Tetragonal Sc3MoCo4 from first principles

This crystal was derived from Sc3TaCo4 (P4/mmm) by replacing Ta by Mo.

VASP relaxed the cell in r2SCAN, with PBE PAW potentials (Sc_sv, Co, Mo_sv), a 500 eV cutoff, Gaussian smearing of 0.1 eV. That geometry also served for BEEF-vdW (VASP). A copy was also relaxed with PBEsol (VASP) and the machine-learned potential SevenNet-0.

Computing times, on virtual CPUs of a shared Intel Xeon server
Method | k-points | One run
r2SCAN (VASP) | 11×11×3 | not given
r2SCAN (GPAW) | 11×11×3 | 4.7 min on 8 CPUs
PBEsol (VASP) | 11×11×3 | not given
BEEF-vdW (VASP) | 11×11×3 | not given
SevenNet-0 | n/a | under 1 s on 1 CPU
PBEsol+DMFT (w2dynamics) | 12×12×4 | not given
One run is the wall time to compute the 8-atom cell from scratch, at fixed geometry with those k-points, plus any analysis of its bands, orbitals and charges, which differs between methods. DMFT's k-points and times are for primitive cells, which can have fewer atoms, and one run covers its bands and all the iterations of its loop.

r2SCAN tends to overstate a metal's moments. BEEF-vdW is a GGA with nonlocal correlation for dispersion forces, fitted with surface chemistry in mind. The density of states is a broadened average over interpolated bands, and can be 20% or more from the value at the Fermi level itself. Bulk Sc3MoCo4 was computed with parallel spins. At its relaxed geometry under PBEsol, one antiparallel start ends within 15 meV per magnetic atom, so the true order is left open. That test may not hold for r2SCAN, which finds much larger moments.

{"space_group": "P4/mmm (No. 123)", "abc_angstrom": [3.096, 3.096, 12.533], "angles": [90, 90, 90], "sites": [["Sc", "1a", 0, 0, 0], ["Sc", "2g", 0, 0, 0.2516], ["Co", "2h", 0.5, 0.5, 0.128], ["Co", "2h", 0.5, 0.5, 0.3896], ["Mo", "1b", 0, 0, 0.5]]}

Property | r2SCAN | PBEsol | SevenNet-0 | BEEF-vdW
Formation energy (eV/atom) | −0.220 | −0.202 | −0.293 | n/a
Spin moment per atom (μB) | 0.43 | 0.36 | n/a | 0.42
Volume per atom (Å³) | 15.02 | 14.22 | 14.84 | n/a
Bulk modulus (GPa) | n/a | n/a | 140 | n/a
Density of states at E_F (states/eV per atom) | 0.42 | 0.75 | n/a | 0.59

It has no band gap in r2SCAN, and the states at the Fermi level are mainly Co d, Mo d and Sc d. Dynamical mean-field theory (PBEsol+DMFT in w2dynamics; U = 7.3 eV and J = 0.88 eV on Co d; U = 3.2 eV and J = 0.53 eV on Mo d) describes the paramagnet at 600 K. Such results depend on U and J. The paramagnet is a metal whose quasiparticles are damped, so its mass enhancement is rough. It has a mass enhancement of 2.0 and unscreened d moments of up to 0.8 μB.

At 0 K, SevenNet-0 finds it unstable, with imaginary vibration in a supercell of 32 atoms (down to 115i cm⁻¹).